Relaxed structures: Ru2B3

In Ru2B3, one Ru atom in 16 was replaced by Cr, Hf or Ta. All runs used one cell of 40 atoms, in which the atoms and the lattice relaxed.

Ru2B3 (P63/mmc), relaxed in SG4 (VASP):
{"group": "P6_3/mmc", "cell": {"a": 2.889, "c": 12.745}, "sites": [["B", "2d", "1/3", "2/3", 0.75], ["B", "4f", "1/3", "2/3", 0.5308], ["Ru", "4f", "1/3", "2/3", 0.14]]}

Ru2B3 (P63/mmc), relaxed in HISS+SOC (our DFT code):
{"group": "P6_3/mmc", "cell": {"a": 2.877, "c": 12.664}, "sites": [["B", "2c", "1/3", "2/3", 0.25], ["B", "4f", "1/3", "2/3", 0.0318], ["Ru", "4f", "1/3", "2/3", 0.6397]]}

Cr substituting for Ru in Ru2B3 (P63/mmc), 1 in 16, relaxed in r2SCAN (our DFT code):
{"group": "P3m1", "cell": {"a": 5.786, "c": 12.793}, "sites": [["B", "1a", 0, 0, 0.0296], ["B", "1a", 0, 0, 0.2511], ["B", "1a", 0, 0, 0.4763], ["B", "1c", "2/3", "1/3", 0.5304], ["B", "1c", "2/3", "1/3", 0.7506], ["B", "1c", "2/3", "1/3", 0.9689], ["B", "3d", 0.0002, 0.5001, 0.0299], ["B", "3d", 0.001, 0.5005, 0.2501], ["B", "3d", 0.0024, 0.5012, 0.4705], ["B", "3d", 0.163, 0.3261, 0.5314], ["B", "3d", 0.1633, 0.3266, 0.7482], ["B", "3d", 0.1665, 0.3331, 0.9691], ["Cr", "1a", 0, 0, 0.6389], ["Ru", "1a", 0, 0, 0.8589], ["Ru", "1c", "2/3", "1/3", 0.1398], ["Ru", "1c", "2/3", "1/3", 0.3604], ["Ru", "3d", 0.0009, 0.5005, 0.8595], ["Ru", "3d", 0.1665, 0.3331, 0.1397], ["Ru", "3d", 0.1669, 0.3338, 0.36], ["Ru", "3d", 0.5002, 0.0004, 0.64]]}

Cr substituting for Ru in Ru2B3 (P63/mmc), 1 in 16, relaxed in PBEsol (our DFT code):
{"group": "P3m1", "cell": {"a": 5.753, "c": 12.771}, "sites": [["B", "1a", 0, 0, 0.0298], ["B", "1a", 0, 0, 0.251], ["B", "1a", 0, 0, 0.4763], ["B", "1c", "2/3", "1/3", 0.5305], ["B", "1c", "2/3", "1/3", 0.7505], ["B", "1c", "2/3", "1/3", 0.9687], ["B", "3d", 0.0002, 0.5001, 0.03], ["B", "3d", 0.001, 0.5005, 0.2501], ["B", "3d", 0.0024, 0.5012, 0.4704], ["B", "3d", 0.1631, 0.3262, 0.5316], ["B", "3d", 0.1634, 0.3267, 0.7482], ["B", "3d", 0.1665, 0.333, 0.969], ["Cr", "1a", 0, 0, 0.639], ["Ru", "1a", 0, 0, 0.8588], ["Ru", "1c", "2/3", "1/3", 0.1399], ["Ru", "1c", "2/3", "1/3", 0.3603], ["Ru", "3d", 0.001, 0.5005, 0.8594], ["Ru", "3d", 0.1665, 0.3331, 0.1398], ["Ru", "3d", 0.1668, 0.3337, 0.36], ["Ru", "3d", 0.5002, 0.0004, 0.64]]}

Cr substituting for Ru in Ru2B3 (P63/mmc), 1 in 16, relaxed in SG4 (VASP):
{"group": "P3m1", "cell": {"a": 5.745, "c": 12.777}, "sites": [["B", "1a", 0, 0, 0.0298], ["B", "1a", 0, 0, 0.251], ["B", "1a", 0, 0, 0.4761], ["B", "1c", "2/3", "1/3", 0.5305], ["B", "1c", "2/3", "1/3", 0.7504], ["B", "1c", "2/3", "1/3", 0.9688], ["B", "3d", 0.0002, 0.5001, 0.03], ["B", "3d", 0.0009, 0.5005, 0.2501], ["B", "3d", 0.0025, 0.5012, 0.4704], ["B", "3d", 0.1631, 0.3263, 0.5315], ["B", "3d", 0.1633, 0.3265, 0.7482], ["B", "3d", 0.1665, 0.3331, 0.969], ["Cr", "1a", 0, 0, 0.639], ["Ru", "1a", 0, 0, 0.8588], ["Ru", "1c", "2/3", "1/3", 0.1399], ["Ru", "1c", "2/3", "1/3", 0.3603], ["Ru", "3d", 0.001, 0.5005, 0.8593], ["Ru", "3d", 0.1665, 0.3331, 0.1399], ["Ru", "3d", 0.1668, 0.3336, 0.3599], ["Ru", "3d", 0.5001, 0.0003, 0.6401]]}

Cr substituting for Ru in Ru2B3 (P63/mmc), 1 in 16, relaxed in r2SCAN+rVV10 (our DFT code):
{"group": "P3m1", "cell": {"a": 5.774, "c": 12.784}, "sites": [["B", "1a", 0, 0, 0.0297], ["B", "1a", 0, 0, 0.2511], ["B", "1a", 0, 0, 0.4762], ["B", "1c", "2/3", "1/3", 0.5305], ["B", "1c", "2/3", "1/3", 0.7506], ["B", "1c", "2/3", "1/3", 0.9689], ["B", "3d", 0.0002, 0.5001, 0.03], ["B", "3d", 0.001, 0.5005, 0.2501], ["B", "3d", 0.0024, 0.5012, 0.4705], ["B", "3d", 0.163, 0.3261, 0.5314], ["B", "3d", 0.1633, 0.3265, 0.7482], ["B", "3d", 0.1665, 0.3331, 0.9691], ["Cr", "1a", 0, 0, 0.6389], ["Ru", "1a", 0, 0, 0.8589], ["Ru", "1c", "2/3", "1/3", 0.1398], ["Ru", "1c", "2/3", "1/3", 0.3603], ["Ru", "3d", 0.0009, 0.5005, 0.8594], ["Ru", "3d", 0.1665, 0.3331, 0.1398], ["Ru", "3d", 0.1669, 0.3338, 0.3599], ["Ru", "3d", 0.5002, 0.0004, 0.64]]}

Cr substituting for Ru in Ru2B3 (P63/mmc), 1 in 16, relaxed in HSE06 (our DFT code):
{"group": "P3m1", "cell": {"a": 5.747, "c": 12.732}, "sites": [["B", "1a", 0, 0, 0.0307], ["B", "1a", 0, 0, 0.2509], ["B", "1a", 0, 0, 0.4742], ["B", "1c", "2/3", "1/3", 0.5313], ["B", "1c", "2/3", "1/3", 0.7511], ["B", "1c", "2/3", "1/3", 0.9679], ["B", "3d", 0.0002, 0.5001, 0.0308], ["B", "3d", 0.0008, 0.5004, 0.2501], ["B", "3d", 0.0026, 0.5013, 0.4697], ["B", "3d", 0.1627, 0.3254, 0.7482], ["B", "3d", 0.1628, 0.3256, 0.5324], ["B", "3d", 0.1666, 0.3332, 0.9683], ["Cr", "1a", 0, 0, 0.6385], ["Ru", "1a", 0, 0, 0.8592], ["Ru", "1c", "2/3", "1/3", 0.1397], ["Ru", "1c", "2/3", "1/3", 0.3605], ["Ru", "3d", 0.001, 0.5005, 0.8596], ["Ru", "3d", 0.1666, 0.3331, 0.1397], ["Ru", "3d", 0.1669, 0.3338, 0.3601], ["Ru", "3d", 0.5002, 0.0005, 0.6398]]}

Cr substituting for Ru in Ru2B3 (P63/mmc), 1 in 16, relaxed in HISS+SOC (our DFT code):
{"group": "P3m1", "cell": {"a": 5.721, "c": 12.69}, "sites": [["B", "1a", 0, 0, 0.031], ["B", "1a", 0, 0, 0.2508], ["B", "1a", 0, 0, 0.473], ["B", "1c", "2/3", "1/3", 0.5315], ["B", "1c", "2/3", "1/3", 0.7512], ["B", "1c", "2/3", "1/3", 0.9677], ["B", "3d", 0.0002, 0.5001, 0.031], ["B", "3d", 0.0007, 0.5003, 0.2501], ["B", "3d", 0.0026, 0.5013, 0.4695], ["B", "3d", 0.1622, 0.3244, 0.7482], ["B", "3d", 0.1627, 0.3254, 0.5326], ["B", "3d", 0.1667, 0.3334, 0.9681], ["Cr", "1a", 0, 0, 0.6385], ["Ru", "1a", 0, 0, 0.8595], ["Ru", "1c", "2/3", "1/3", 0.1397], ["Ru", "1c", "2/3", "1/3", 0.3606], ["Ru", "3d", 0.001, 0.5005, 0.8596], ["Ru", "3d", 0.1666, 0.3332, 0.1397], ["Ru", "3d", 0.1668, 0.3337, 0.3602], ["Ru", "3d", 0.5002, 0.0005, 0.6398]]}

Hf substituting for Ru in Ru2B3 (P63/mmc), 1 in 16, relaxed in r2SCAN (our DFT code):
{"group": "P3m1", "cell": {"a": 5.817, "c": 12.976}, "sites": [["B", "1a", 0, 0, 0.0309], ["B", "1a", 0, 0, 0.2506], ["B", "1a", 0, 0, 0.4753], ["B", "1c", "2/3", "1/3", 0.5291], ["B", "1c", "2/3", "1/3", 0.7488], ["B", "1c", "2/3", "1/3", 0.9725], ["B", "3d", 0.0003, 0.5001, 0.0311], ["B", "3d", 0.0028, 0.5014, 0.2481], ["B", "3d", 0.0035, 0.5017, 0.4675], ["B", "3d", 0.1656, 0.3312, 0.9708], ["B", "3d", 0.1661, 0.3322, 0.5217], ["B", "3d", 0.1776, 0.3553, 0.7602], ["Hf", "1a", 0, 0, 0.6443], ["Ru", "1a", 0, 0, 0.8631], ["Ru", "1c", "2/3", "1/3", 0.1404], ["Ru", "1c", "2/3", "1/3", 0.3592], ["Ru", "3d", 0.166, 0.3321, 0.1388], ["Ru", "3d", 0.168, 0.336, 0.3552], ["Ru", "3d", 0.5003, 0.0006, 0.8628], ["Ru", "3d", 0.5015, 0.003, 0.639]]}

Hf substituting for Ru in Ru2B3 (P63/mmc), 1 in 16, relaxed in PBEsol (our DFT code):
{"group": "P3m1", "cell": {"a": 5.783, "c": 12.948}, "sites": [["B", "1a", 0, 0, 0.0312], ["B", "1a", 0, 0, 0.2504], ["B", "1a", 0, 0, 0.4743], ["B", "1c", "2/3", "1/3", 0.5291], ["B", "1c", "2/3", "1/3", 0.7493], ["B", "1c", "2/3", "1/3", 0.9723], ["B", "3d", 0.0004, 0.5002, 0.0313], ["B", "3d", 0.0025, 0.5013, 0.2482], ["B", "3d", 0.003, 0.5015, 0.4674], ["B", "3d", 0.1656, 0.3312, 0.9707], ["B", "3d", 0.1664, 0.3328, 0.5223], ["B", "3d", 0.1773, 0.3545, 0.7593], ["Hf", "1a", 0, 0, 0.6442], ["Ru", "1a", 0, 0, 0.863], ["Ru", "1c", "2/3", "1/3", 0.1405], ["Ru", "1c", "2/3", "1/3", 0.3591], ["Ru", "3d", 0.1661, 0.3321, 0.1391], ["Ru", "3d", 0.1679, 0.3357, 0.3554], ["Ru", "3d", 0.5004, 0.0007, 0.8627], ["Ru", "3d", 0.5013, 0.0026, 0.639]]}

Hf substituting for Ru in Ru2B3 (P63/mmc), 1 in 16, relaxed in SG4 (VASP):
{"group": "P3m1", "cell": {"a": 5.773, "c": 12.955}, "sites": [["B", "1a", 0, 0, 0.0311], ["B", "1a", 0, 0, 0.2504], ["B", "1a", 0, 0, 0.4743], ["B", "1c", "2/3", "1/3", 0.5291], ["B", "1c", "2/3", "1/3", 0.7494], ["B", "1c", "2/3", "1/3", 0.9724], ["B", "3d", 0.0003, 0.5002, 0.0313], ["B", "3d", 0.0025, 0.5012, 0.2482], ["B", "3d", 0.003, 0.5015, 0.4674], ["B", "3d", 0.1656, 0.3311, 0.9708], ["B", "3d", 0.1664, 0.3329, 0.5222], ["B", "3d", 0.1776, 0.3552, 0.7593], ["Hf", "1a", 0, 0, 0.6444], ["Ru", "1a", 0, 0, 0.8628], ["Ru", "1c", "2/3", "1/3", 0.1406], ["Ru", "1c", "2/3", "1/3", 0.359], ["Ru", "3d", 0.1661, 0.3321, 0.1392], ["Ru", "3d", 0.1679, 0.3357, 0.3554], ["Ru", "3d", 0.5004, 0.0008, 0.8628], ["Ru", "3d", 0.5012, 0.0024, 0.639]]}

Hf substituting for Ru in Ru2B3 (P63/mmc), 1 in 16, relaxed in r2SCAN+rVV10 (our DFT code):
{"group": "P3m1", "cell": {"a": 5.804, "c": 12.966}, "sites": [["B", "1a", 0, 0, 0.0309], ["B", "1a", 0, 0, 0.2505], ["B", "1a", 0, 0, 0.4752], ["B", "1c", "2/3", "1/3", 0.5291], ["B", "1c", "2/3", "1/3", 0.749], ["B", "1c", "2/3", "1/3", 0.9725], ["B", "3d", 0.0003, 0.5001, 0.0311], ["B", "3d", 0.0027, 0.5014, 0.2481], ["B", "3d", 0.0035, 0.5017, 0.4675], ["B", "3d", 0.1656, 0.3312, 0.9708], ["B", "3d", 0.1662, 0.3323, 0.5219], ["B", "3d", 0.1775, 0.355, 0.76], ["Hf", "1a", 0, 0, 0.6443], ["Ru", "1a", 0, 0, 0.863], ["Ru", "1c", "2/3", "1/3", 0.1405], ["Ru", "1c", "2/3", "1/3", 0.3592], ["Ru", "3d", 0.1661, 0.3321, 0.1389], ["Ru", "3d", 0.168, 0.3359, 0.3552], ["Ru", "3d", 0.5003, 0.0006, 0.8628], ["Ru", "3d", 0.5015, 0.003, 0.639]]}

Hf substituting for Ru in Ru2B3 (P63/mmc), 1 in 16, relaxed in HSE06 (our DFT code):
{"group": "P3m1", "cell": {"a": 5.78, "c": 12.922}, "sites": [["B", "1a", 0, 0, 0.0313], ["B", "1a", 0, 0, 0.2502], ["B", "1a", 0, 0, 0.4757], ["B", "1c", "2/3", "1/3", 0.5304], ["B", "1c", "2/3", "1/3", 0.7489], ["B", "1c", "2/3", "1/3", 0.9718], ["B", "3d", 0.0002, 0.5001, 0.0319], ["B", "3d", 0.0034, 0.5017, 0.2478], ["B", "3d", 0.0044, 0.5022, 0.4662], ["B", "3d", 0.1656, 0.3312, 0.9698], ["B", "3d", 0.1666, 0.3332, 0.5221], ["B", "3d", 0.1785, 0.3571, 0.7614], ["Hf", "1a", 0, 0, 0.6444], ["Ru", "1a", 0, 0, 0.8631], ["Ru", "1c", "2/3", "1/3", 0.1403], ["Ru", "1c", "2/3", "1/3", 0.3593], ["Ru", "3d", 0.1661, 0.3321, 0.1386], ["Ru", "3d", 0.1678, 0.3356, 0.3551], ["Ru", "3d", 0.5003, 0.0005, 0.8631], ["Ru", "3d", 0.5015, 0.0029, 0.6389]]}

Hf substituting for Ru in Ru2B3 (P63/mmc), 1 in 16, relaxed in HISS+SOC (our DFT code):
{"group": "P3m1", "cell": {"a": 5.756, "c": 12.881}, "sites": [["B", "1a", 0, 0, 0.0312], ["B", "1a", 0, 0, 0.2497], ["B", "1a", 0, 0, 0.4765], ["B", "1c", "2/3", "1/3", 0.5308], ["B", "1c", "2/3", "1/3", 0.7484], ["B", "1c", "2/3", "1/3", 0.9719], ["B", "3d", 0.0001, 0.5001, 0.0321], ["B", "3d", 0.0034, 0.5017, 0.2477], ["B", "3d", 0.0051, 0.5025, 0.4658], ["B", "3d", 0.1657, 0.3313, 0.9696], ["B", "3d", 0.1666, 0.3333, 0.5221], ["B", "3d", 0.1791, 0.3582, 0.7619], ["Hf", "1a", 0, 0, 0.6444], ["Ru", "1a", 0, 0, 0.8629], ["Ru", "1c", "2/3", "1/3", 0.1403], ["Ru", "1c", "2/3", "1/3", 0.3594], ["Ru", "3d", 0.1661, 0.3322, 0.1385], ["Ru", "3d", 0.1678, 0.3356, 0.3551], ["Ru", "3d", 0.5004, 0.0008, 0.8631], ["Ru", "3d", 0.5016, 0.0033, 0.6389]]}

Ta substituting for Ru in Ru2B3 (P63/mmc), 1 in 16, relaxed in r2SCAN (our DFT code):
{"group": "P3m1", "cell": {"a": 5.811, "c": 12.92}, "sites": [["B", "1a", 0, 0, 0.0312], ["B", "1a", 0, 0, 0.2502], ["B", "1a", 0, 0, 0.4725], ["B", "1c", "2/3", "1/3", 0.5287], ["B", "1c", "2/3", "1/3", 0.7509], ["B", "1c", "2/3", "1/3", 0.9716], ["B", "3d", 0.0002, 0.5001, 0.0311], ["B", "3d", 0.0014, 0.5007, 0.2487], ["B", "3d", 0.0032, 0.5016, 0.468], ["B", "3d", 0.1655, 0.331, 0.5245], ["B", "3d", 0.1659, 0.3317, 0.9707], ["B", "3d", 0.1727, 0.3455, 0.7572], ["Ru", "1a", 0, 0, 0.8624], ["Ru", "1c", "2/3", "1/3", 0.1403], ["Ru", "1c", "2/3", "1/3", 0.3596], ["Ru", "3d", 0, 0.5, 0.8619], ["Ru", "3d", 0.1663, 0.3327, 0.1393], ["Ru", "3d", 0.1677, 0.3354, 0.3565], ["Ru", "3d", 0.5014, 0.0027, 0.6391], ["Ta", "1a", 0, 0, 0.6415]]}

Ta substituting for Ru in Ru2B3 (P63/mmc), 1 in 16, relaxed in PBEsol (our DFT code):
{"group": "P3m1", "cell": {"a": 5.778, "c": 12.895}, "sites": [["B", "1a", 0, 0, 0.0313], ["B", "1a", 0, 0, 0.2502], ["B", "1a", 0, 0, 0.4722], ["B", "1c", "2/3", "1/3", 0.529], ["B", "1c", "2/3", "1/3", 0.7509], ["B", "1c", "2/3", "1/3", 0.9713], ["B", "3d", 0.0002, 0.5001, 0.0312], ["B", "3d", 0.0013, 0.5006, 0.2487], ["B", "3d", 0.0029, 0.5014, 0.468], ["B", "3d", 0.1657, 0.3314, 0.5249], ["B", "3d", 0.1658, 0.3317, 0.9706], ["B", "3d", 0.1727, 0.3454, 0.7566], ["Ru", "1a", 0, 0, 0.8623], ["Ru", "1c", "2/3", "1/3", 0.1404], ["Ru", "1c", "2/3", "1/3", 0.3595], ["Ru", "3d", 0.1663, 0.3327, 0.1395], ["Ru", "3d", 0.1676, 0.3352, 0.3566], ["Ru", "3d", 0.5, 0, 0.8619], ["Ru", "3d", 0.501, 0.0019, 0.6392], ["Ta", "1a", 0, 0, 0.6418]]}

Ta substituting for Ru in Ru2B3 (P63/mmc), 1 in 16, relaxed in SG4 (VASP):
{"group": "P3m1", "cell": {"a": 5.769, "c": 12.902}, "sites": [["B", "1a", 0, 0, 0.0312], ["B", "1a", 0, 0, 0.2501], ["B", "1a", 0, 0, 0.4722], ["B", "1c", "2/3", "1/3", 0.5289], ["B", "1c", "2/3", "1/3", 0.7509], ["B", "1c", "2/3", "1/3", 0.9714], ["B", "3d", 0.0002, 0.5001, 0.0311], ["B", "3d", 0.0013, 0.5006, 0.2487], ["B", "3d", 0.0029, 0.5014, 0.4681], ["B", "3d", 0.1658, 0.3316, 0.5248], ["B", "3d", 0.1658, 0.3317, 0.9707], ["B", "3d", 0.1728, 0.3456, 0.7565], ["Ru", "1a", 0, 0, 0.8622], ["Ru", "1c", "2/3", "1/3", 0.1404], ["Ru", "1c", "2/3", "1/3", 0.3595], ["Ru", "3d", 0.1663, 0.3327, 0.1395], ["Ru", "3d", 0.1676, 0.3352, 0.3566], ["Ru", "3d", 0.5, 0.0001, 0.8619], ["Ru", "3d", 0.5009, 0.0018, 0.6392], ["Ta", "1a", 0, 0, 0.6418]]}

Ta substituting for Ru in Ru2B3 (P63/mmc), 1 in 16, relaxed in r2SCAN+rVV10 (our DFT code):
{"group": "P3m1", "cell": {"a": 5.799, "c": 12.91}, "sites": [["B", "1a", 0, 0, 0.0312], ["B", "1a", 0, 0, 0.2502], ["B", "1a", 0, 0, 0.4724], ["B", "1c", "2/3", "1/3", 0.5288], ["B", "1c", "2/3", "1/3", 0.7509], ["B", "1c", "2/3", "1/3", 0.9715], ["B", "3d", 0.0002, 0.5001, 0.0311], ["B", "3d", 0.0014, 0.5007, 0.2487], ["B", "3d", 0.0032, 0.5016, 0.468], ["B", "3d", 0.1655, 0.3311, 0.5246], ["B", "3d", 0.1659, 0.3317, 0.9707], ["B", "3d", 0.1727, 0.3454, 0.7571], ["Ru", "1a", 0, 0, 0.8623], ["Ru", "1c", "2/3", "1/3", 0.1404], ["Ru", "1c", "2/3", "1/3", 0.3596], ["Ru", "3d", 0, 0.5, 0.8619], ["Ru", "3d", 0.1664, 0.3327, 0.1393], ["Ru", "3d", 0.1677, 0.3353, 0.3565], ["Ru", "3d", 0.5013, 0.0026, 0.6392], ["Ta", "1a", 0, 0, 0.6415]]}

Ta substituting for Ru in Ru2B3 (P63/mmc), 1 in 16, relaxed in HSE06 (our DFT code):
{"group": "P3m1", "cell": {"a": 5.776, "c": 12.859}, "sites": [["B", "1a", 0, 0, 0.0322], ["B", "1a", 0, 0, 0.2499], ["B", "1a", 0, 0, 0.4713], ["B", "1c", "2/3", "1/3", 0.5292], ["B", "1c", "2/3", "1/3", 0.7516], ["B", "1c", "2/3", "1/3", 0.9709], ["B", "3d", 0.0002, 0.5001, 0.0323], ["B", "3d", 0.0015, 0.5007, 0.2485], ["B", "3d", 0.0034, 0.5017, 0.4663], ["B", "3d", 0.1659, 0.3318, 0.9699], ["B", "3d", 0.166, 0.332, 0.5246], ["B", "3d", 0.1734, 0.3467, 0.7585], ["Ru", "1a", 0, 0, 0.8625], ["Ru", "1c", "2/3", "1/3", 0.1403], ["Ru", "1c", "2/3", "1/3", 0.3597], ["Ru", "3d", 0.1664, 0.3328, 0.1391], ["Ru", "3d", 0.1676, 0.3351, 0.3564], ["Ru", "3d", 0.5, 0.0001, 0.8623], ["Ru", "3d", 0.5021, 0.0043, 0.6391], ["Ta", "1a", 0, 0, 0.6409]]}

Ta substituting for Ru in Ru2B3 (P63/mmc), 1 in 16, relaxed in HISS+SOC (our DFT code):
{"group": "P3m1", "cell": {"a": 5.752, "c": 12.817}, "sites": [["B", "1a", 0, 0, 0.0323], ["B", "1a", 0, 0, 0.2496], ["B", "1a", 0, 0, 0.4713], ["B", "1c", "2/3", "1/3", 0.5296], ["B", "1c", "2/3", "1/3", 0.7513], ["B", "1c", "2/3", "1/3", 0.9709], ["B", "3d", 0.0001, 0.5, 0.0325], ["B", "3d", 0.0015, 0.5008, 0.2485], ["B", "3d", 0.0037, 0.5019, 0.4659], ["B", "3d", 0.1659, 0.3319, 0.9697], ["B", "3d", 0.1662, 0.3323, 0.5245], ["B", "3d", 0.1736, 0.3473, 0.7592], ["Ru", "1a", 0, 0, 0.8624], ["Ru", "1c", "2/3", "1/3", 0.1402], ["Ru", "1c", "2/3", "1/3", 0.3598], ["Ru", "3d", 0.1664, 0.3329, 0.139], ["Ru", "3d", 0.1675, 0.335, 0.3564], ["Ru", "3d", 0.5001, 0.0002, 0.8623], ["Ru", "3d", 0.5022, 0.0044, 0.6392], ["Ta", "1a", 0, 0, 0.6405]]}
